Relaxed structures: Mg2PdGa8

In Mg2PdGa8, one Ga atom in 24 (site 1 of 3) was replaced by Cd, In or Pb. All runs used one cell of 33 atoms, in which the atoms and the lattice relaxed.

Mg2PdGa8 (Cmmm), relaxed in PBEsol:
{"group": "Cmmm", "cell": {"a": 5.911, "b": 5.941, "c": 11.015}, "sites": [["Ga", "4f", 0.25, 0.25, 0.5], ["Ga", "4l", 0, 0.5, 0.307], ["Ga", "8m", 0.25, 0.25, 0.1337], ["Mg", "4k", 0, 0, 0.317], ["Pd", "2a", 0, 0, 0]]}

Mg2PdGa8 (Cmmm), relaxed in r2SCAN:
{"group": "Cmmm", "cell": {"a": 5.91, "b": 5.938, "c": 11.049}, "sites": [["Ga", "4f", 0.25, 0.25, 0.5], ["Ga", "4l", 0, 0.5, 0.3052], ["Ga", "8m", 0.25, 0.25, 0.1344], ["Mg", "4k", 0, 0, 0.3181], ["Pd", "2a", 0, 0, 0]]}

Cd substituting for Ga (site 1 of 3) in Mg2PdGa8 (Cmmm), 1 in 24, relaxed in PBEsol:
{"group": "P2/m", "cell": {"a": 5.952, "b": 11.037, "c": 9.368, "beta": 108.18}, "sites": [["Cd", "1h", 0.5, 0.5, 0.5], ["Ga", "1f", 0, 0.5, 0.5], ["Ga", "2i", 0, 0.3062, 0], ["Ga", "2k", 0, 0.1325, 0.5], ["Ga", "2l", 0.5, 0.1316, 0.5], ["Ga", "2n", 0.1824, 0.5, 0.8235], ["Ga", "2n", 0.304, 0.5, 0.1543], ["Ga", "4o", 0.1663, 0.1324, 0.8354], ["Ga", "4o", 0.3344, 0.1336, 0.1662], ["Ga", "4o", 0.335, 0.3033, 0.6681], ["Mg", "2j", 0.5, 0.318, 0], ["Mg", "4o", 0.1611, 0.3138, 0.331], ["Pd", "1d", 0.5, 0, 0], ["Pd", "2m", 0.1667, 0, 0.3319]]}

Cd substituting for Ga (site 1 of 3) in Mg2PdGa8 (Cmmm), 1 in 24, relaxed in r2SCAN:
{"group": "P2/m", "cell": {"a": 5.964, "b": 11.046, "c": 9.381, "beta": 108.24}, "sites": [["Cd", "1h", 0.5, 0.5, 0.5], ["Ga", "1f", 0, 0.5, 0.5], ["Ga", "2i", 0, 0.3045, 0], ["Ga", "2k", 0, 0.1327, 0.5], ["Ga", "2l", 0.5, 0.1324, 0.5], ["Ga", "2n", 0.184, 0.5, 0.8224], ["Ga", "2n", 0.3013, 0.5, 0.1529], ["Ga", "4o", 0.1662, 0.1329, 0.8356], ["Ga", "4o", 0.334, 0.3012, 0.6681], ["Ga", "4o", 0.3351, 0.134, 0.1662], ["Mg", "2j", 0.5, 0.3192, 0], ["Mg", "4o", 0.1601, 0.3141, 0.33], ["Pd", "1d", 0.5, 0, 0], ["Pd", "2m", 0.1673, 0, 0.3318]]}

In substituting for Ga (site 1 of 3) in Mg2PdGa8 (Cmmm), 1 in 24, relaxed in PBEsol:
{"group": "P2/m", "cell": {"a": 5.957, "b": 11.061, "c": 9.414, "beta": 107.9}, "sites": [["Ga", "1f", 0, 0.5, 0.5], ["Ga", "2i", 0, 0.2968, 0], ["Ga", "2k", 0, 0.1331, 0.5], ["Ga", "2l", 0.5, 0.1318, 0.5], ["Ga", "2n", 0.2167, 0.5, 0.8091], ["Ga", "2n", 0.2578, 0.5, 0.1312], ["Ga", "4o", 0.166, 0.1308, 0.8344], ["Ga", "4o", 0.3358, 0.2983, 0.6668], ["Ga", "4o", 0.3367, 0.1321, 0.1675], ["In", "1h", 0.5, 0.5, 0.5], ["Mg", "2j", 0.5, 0.3169, 0], ["Mg", "4o", 0.1561, 0.3144, 0.3261], ["Pd", "1d", 0.5, 0, 0], ["Pd", "2m", 0.1682, 0, 0.3334]]}

Pb substituting for Ga (site 1 of 3) in Mg2PdGa8 (Cmmm), 1 in 24, relaxed in PBEsol:
{"group": "P2/m", "cell": {"a": 6.148, "b": 10.772, "c": 9.489, "beta": 107.79}, "sites": [["Ga", "1f", 0, 0.5, 0.5], ["Ga", "2i", 0, 0.2916, 0], ["Ga", "2k", 0, 0.1317, 0.5], ["Ga", "2l", 0.5, 0.1325, 0.5], ["Ga", "2n", 0.2245, 0.5, 0.8042], ["Ga", "2n", 0.2416, 0.5, 0.1195], ["Ga", "4o", 0.1638, 0.1283, 0.8364], ["Ga", "4o", 0.3285, 0.2927, 0.6691], ["Ga", "4o", 0.3411, 0.1321, 0.169], ["Mg", "2j", 0.5, 0.3166, 0], ["Mg", "4o", 0.1528, 0.312, 0.3225], ["Pb", "1h", 0.5, 0.5, 0.5], ["Pd", "1d", 0.5, 0, 0], ["Pd", "2m", 0.1712, 0, 0.3338]]}

Pb substituting for Ga (site 1 of 3) in Mg2PdGa8 (Cmmm), 1 in 24, relaxed in r2SCAN (doubtful: it relaxed to a cell whose proportions differ from the given one's by over 8%):
{"group": "P2/m", "cell": {"a": 6.521, "b": 10.413, "c": 9.465, "beta": 109.28}, "sites": [["Ga", "1f", 0, 0.5, 0.5], ["Ga", "2i", 0, 0.2803, 0], ["Ga", "2k", 0, 0.1328, 0.5], ["Ga", "2l", 0.5, 0.1387, 0.5], ["Ga", "2n", 0.2278, 0.5, 0.071], ["Ga", "2n", 0.3069, 0.5, 0.7968], ["Ga", "4o", 0.1567, 0.1265, 0.8324], ["Ga", "4o", 0.3209, 0.285, 0.6645], ["Ga", "4o", 0.341, 0.1309, 0.1755], ["Mg", "2j", 0.5, 0.2973, 0], ["Mg", "4o", 0.1353, 0.3267, 0.3113], ["Pb", "1h", 0.5, 0.5, 0.5], ["Pd", "1d", 0.5, 0, 0], ["Pd", "2m", 0.1766, 0, 0.3408]]}
